Relaxed structures: ZrNi2Si2

In ZrNi2Si2, one Zr atom in 5 was replaced by Ag or Cd. All runs used one cell of 25 atoms, in which the atoms and the lattice relaxed.

ZrNi2Si2 (I4/mmm), relaxed in r2SCAN+SOC (our DFT code):
{"group": "I4/mmm", "cell": {"a": 3.75, "c": 9.642}, "sites": [["Ni", "4d", 0, 0.5, 0.25], ["Si", "4e", 0, 0, 0.3794], ["Zr", "2a", 0, 0, 0]]}

ZrNi2Si2 (I4/mmm), relaxed in LDA (CP2K):
{"group": "I4/mmm", "cell": {"a": 3.696, "c": 9.53}, "sites": [["Ni", "4d", 0, 0.5, 0.25], ["Si", "4e", 0, 0, 0.3798], ["Zr", "2a", 0, 0, 0]]}

Ag substituting for Zr in ZrNi2Si2 (I4/mmm), 1 in 5, relaxed in r2SCAN (our DFT code):
{"group": "I4/m", "cell": {"a": 8.416, "c": 9.618}, "sites": [["Ag", "2a", 0, 0, 0], ["Ni", "4d", 0, 0.5, 0.25], ["Ni", "16i", 0.0998, 0.799, 0.2467], ["Si", "4e", 0, 0, 0.3792], ["Si", "16i", 0.1018, 0.3027, 0.1216], ["Zr", "8h", 0.1017, 0.2982, 0.5]]}

Ag substituting for Zr in ZrNi2Si2 (I4/mmm), 1 in 5, relaxed in PBEsol (our DFT code):
{"group": "I4/m", "cell": {"a": 8.357, "c": 9.626}, "sites": [["Ag", "2a", 0, 0, 0], ["Ni", "4d", 0, 0.5, 0.25], ["Ni", "16i", 0.0997, 0.7991, 0.2466], ["Si", "4e", 0, 0, 0.3798], ["Si", "16i", 0.1019, 0.3025, 0.1209], ["Zr", "8h", 0.1013, 0.2983, 0.5]]}

Ag substituting for Zr in ZrNi2Si2 (I4/mmm), 1 in 5, relaxed in optPBE-vdW (VASP):
{"group": "I4/m", "cell": {"a": 8.516, "c": 9.697}, "sites": [["Ag", "2a", 0, 0, 0], ["Ni", "4d", 0, 0.5, 0.25], ["Ni", "16i", 0.0996, 0.7992, 0.2464], ["Si", "4e", 0, 0, 0.3798], ["Si", "16i", 0.1021, 0.3032, 0.121], ["Zr", "8h", 0.1023, 0.2983, 0.5]]}

Ag substituting for Zr in ZrNi2Si2 (I4/mmm), 1 in 5, relaxed in r2SCAN+SOC (our DFT code):
{"group": "I4/m", "cell": {"a": 8.415, "c": 9.619}, "sites": [["Ag", "2a", 0, 0, 0], ["Ni", "4d", 0, 0.5, 0.25], ["Ni", "16i", 0.0998, 0.799, 0.2467], ["Si", "4e", 0, 0, 0.3792], ["Si", "16i", 0.1018, 0.3027, 0.1216], ["Zr", "8h", 0.1017, 0.2982, 0.5]]}

Ag substituting for Zr in ZrNi2Si2 (I4/mmm), 1 in 5, relaxed in HSE06 (our DFT code):
{"group": "I4/m", "cell": {"a": 8.442, "c": 9.515}, "sites": [["Ag", "2a", 0, 0, 0], ["Ni", "4d", 0, 0.5, 0.25], ["Ni", "16i", 0.1, 0.7996, 0.2458], ["Si", "4e", 0, 0, 0.3785], ["Si", "16i", 0.1026, 0.3037, 0.1234], ["Zr", "8h", 0.1018, 0.2977, 0.5]]}

Ag substituting for Zr in ZrNi2Si2 (I4/mmm), 1 in 5, relaxed in LDA (CP2K):
{"group": "I4/m", "cell": {"a": 8.278, "c": 9.523}, "sites": [["Ag", "2a", 0, 0, 0], ["Ni", "4d", 0, 0.5, 0.25], ["Ni", "16i", 0.0994, 0.7993, 0.246], ["Si", "4e", 0, 0, 0.3797], ["Si", "16i", 0.1024, 0.3029, 0.1209], ["Zr", "8h", 0.1015, 0.2985, 0.5]]}

Cd substituting for Zr in ZrNi2Si2 (I4/mmm), 1 in 5, relaxed in r2SCAN (our DFT code):
{"group": "I4/m", "cell": {"a": 8.477, "c": 9.54}, "sites": [["Cd", "2a", 0, 0, 0], ["Ni", "4d", 0, 0.5, 0.25], ["Ni", "16i", 0.0993, 0.8006, 0.244], ["Si", "4e", 0, 0, 0.3783], ["Si", "16i", 0.1035, 0.3062, 0.1227], ["Zr", "8h", 0.1017, 0.2974, 0.5]]}

Cd substituting for Zr in ZrNi2Si2 (I4/mmm), 1 in 5, relaxed in PBEsol (our DFT code):
{"group": "I4/m", "cell": {"a": 8.428, "c": 9.534}, "sites": [["Cd", "2a", 0, 0, 0], ["Ni", "4d", 0, 0.5, 0.25], ["Ni", "16i", 0.099, 0.8007, 0.2435], ["Si", "4e", 0, 0, 0.3787], ["Si", "16i", 0.1039, 0.3064, 0.1222], ["Zr", "8h", 0.1015, 0.2975, 0.5]]}

Cd substituting for Zr in ZrNi2Si2 (I4/mmm), 1 in 5, relaxed in optPBE-vdW (VASP):
{"group": "I4/m", "cell": {"a": 8.578, "c": 9.622}, "sites": [["Cd", "2a", 0, 0, 0], ["Ni", "4d", 0, 0.5, 0.25], ["Ni", "16i", 0.0991, 0.8007, 0.2435], ["Si", "4e", 0, 0, 0.379], ["Si", "16i", 0.1039, 0.3069, 0.1221], ["Zr", "8h", 0.1019, 0.2973, 0.5]]}

Cd substituting for Zr in ZrNi2Si2 (I4/mmm), 1 in 5, relaxed in r2SCAN+SOC (our DFT code):
{"group": "I4/m", "cell": {"a": 8.476, "c": 9.541}, "sites": [["Cd", "2a", 0, 0, 0], ["Ni", "4d", 0, 0.5, 0.25], ["Ni", "16i", 0.0994, 0.8006, 0.244], ["Si", "4e", 0, 0, 0.3784], ["Si", "16i", 0.1034, 0.3062, 0.1227], ["Zr", "8h", 0.1017, 0.2975, 0.5]]}

Cd substituting for Zr in ZrNi2Si2 (I4/mmm), 1 in 5, relaxed in HSE06 (our DFT code):
{"group": "I4/m", "cell": {"a": 8.497, "c": 9.449}, "sites": [["Cd", "2a", 0, 0, 0], ["Ni", "4d", 0, 0.5, 0.25], ["Ni", "16i", 0.0997, 0.8012, 0.2433], ["Si", "4e", 0, 0, 0.3779], ["Si", "16i", 0.1039, 0.3071, 0.1244], ["Zr", "8h", 0.1015, 0.2971, 0.5]]}

Cd substituting for Zr in ZrNi2Si2 (I4/mmm), 1 in 5, relaxed in LDA (CP2K):
{"group": "I4/m", "cell": {"a": 8.356, "c": 9.421}, "sites": [["Cd", "2a", 0, 0, 0], ["Ni", "4d", 0, 0.5, 0.25], ["Ni", "16i", 0.0985, 0.8011, 0.2425], ["Si", "4e", 0, 0, 0.3786], ["Si", "16i", 0.1048, 0.3072, 0.1224], ["Zr", "8h", 0.1017, 0.2976, 0.5]]}
